Relaxed structures: SiO2

The crystal structure of SiO2 was changed from Imma to P3221, P6222, rutile or fluorite. The composition was held, and the atoms and the lattice relaxed within each structure's symmetry.

SiO2 (Imma), relaxed in PBEsol (VASP):
{"group": "Imma", "cell": {"a": 5.271, "b": 9.565, "c": 8.937}, "sites": [["O", "4a", 0, 0, 0], ["O", "4e", 0, 0.25, 0.8796], ["O", "8g", 0.25, 0.0409, 0.75], ["Si", "8h", 0, 0.0839, 0.8444]]}
